Relaxed structures: CaMoO3

Hydrostatic pressure was applied to CaMoO3. The atoms and the lattice relaxed at each pressure.

CaMoO3 (Pm-3m), unstable to distortion according to a learned potential, relaxed in PW91 (GPAW):
{"group": "Pm-3m", "cell": {"a": 3.947}, "sites": [["Ca", "1b", 0.5, 0.5, 0.5], ["Mo", "1a", 0, 0, 0], ["O", "3d", 0, 0, 0.5]]}

CaMoO3 (Pm-3m), unstable to distortion according to a learned potential, relaxed in PBEsol (SIESTA):
{"group": "Pm-3m", "cell": {"a": 3.92}, "sites": [["Ca", "1b", 0.5, 0.5, 0.5], ["Mo", "1a", 0, 0, 0], ["O", "3d", 0, 0, 0.5]]}

CaMoO3 (Pm-3m), at 3 GPa, relaxed in PBE (VASP):
{"group": "Pm-3m", "cell": {"a": 3.936}, "sites": [["Ca", "1b", 0.5, 0.5, 0.5], ["Mo", "1a", 0, 0, 0], ["O", "3d", 0, 0, 0.5]]}

CaMoO3 (Pm-3m), at 3 GPa, relaxed in PW91 (GPAW):
{"group": "Pm-3m", "cell": {"a": 3.927}, "sites": [["Ca", "1b", 0.5, 0.5, 0.5], ["Mo", "1a", 0, 0, 0], ["O", "3d", 0, 0, 0.5]]}

CaMoO3 (Pm-3m), at 3 GPa, relaxed in r2SCAN (VASP):
{"group": "Pm-3m", "cell": {"a": 3.913}, "sites": [["Ca", "1b", 0.5, 0.5, 0.5], ["Mo", "1a", 0, 0, 0], ["O", "3d", 0, 0, 0.5]]}

CaMoO3 (Pm-3m), at 3 GPa, relaxed in PBEsol (SIESTA):
{"group": "Pm-3m", "cell": {"a": 3.902}, "sites": [["Ca", "1b", 0.5, 0.5, 0.5], ["Mo", "1a", 0, 0, 0], ["O", "3d", 0, 0, 0.5]]}

CaMoO3 (Pm-3m), at 6 GPa, relaxed in PBE (VASP):
{"group": "Pm-3m", "cell": {"a": 3.917}, "sites": [["Ca", "1b", 0.5, 0.5, 0.5], ["Mo", "1a", 0, 0, 0], ["O", "3d", 0, 0, 0.5]]}

CaMoO3 (Pm-3m), at 6 GPa, relaxed in PW91 (GPAW):
{"group": "Pm-3m", "cell": {"a": 3.908}, "sites": [["Ca", "1b", 0.5, 0.5, 0.5], ["Mo", "1a", 0, 0, 0], ["O", "3d", 0, 0, 0.5]]}

CaMoO3 (Pm-3m), at 6 GPa, relaxed in r2SCAN (VASP):
{"group": "Pm-3m", "cell": {"a": 3.895}, "sites": [["Ca", "1b", 0.5, 0.5, 0.5], ["Mo", "1a", 0, 0, 0], ["O", "3d", 0, 0, 0.5]]}

CaMoO3 (Pm-3m), at 6 GPa, relaxed in PBEsol (SIESTA):
{"group": "Pm-3m", "cell": {"a": 3.885}, "sites": [["Ca", "1b", 0.5, 0.5, 0.5], ["Mo", "1a", 0, 0, 0], ["O", "3d", 0, 0, 0.5]]}

CaMoO3 (Pm-3m), at 12 GPa, relaxed in PBE (VASP):
{"group": "Pm-3m", "cell": {"a": 3.883}, "sites": [["Ca", "1b", 0.5, 0.5, 0.5], ["Mo", "1a", 0, 0, 0], ["O", "3d", 0, 0, 0.5]]}

CaMoO3 (Pm-3m), at 12 GPa, relaxed in PW91 (GPAW):
{"group": "Pm-3m", "cell": {"a": 3.873}, "sites": [["Ca", "1b", 0.5, 0.5, 0.5], ["Mo", "1a", 0, 0, 0], ["O", "3d", 0, 0, 0.5]]}

CaMoO3 (Pm-3m), at 12 GPa, relaxed in r2SCAN (VASP):
{"group": "Pm-3m", "cell": {"a": 3.863}, "sites": [["Ca", "1b", 0.5, 0.5, 0.5], ["Mo", "1a", 0, 0, 0], ["O", "3d", 0, 0, 0.5]]}

CaMoO3 (Pm-3m), at 12 GPa, relaxed in PBEsol (SIESTA):
{"group": "Pm-3m", "cell": {"a": 3.853}, "sites": [["Ca", "1b", 0.5, 0.5, 0.5], ["Mo", "1a", 0, 0, 0], ["O", "3d", 0, 0, 0.5]]}
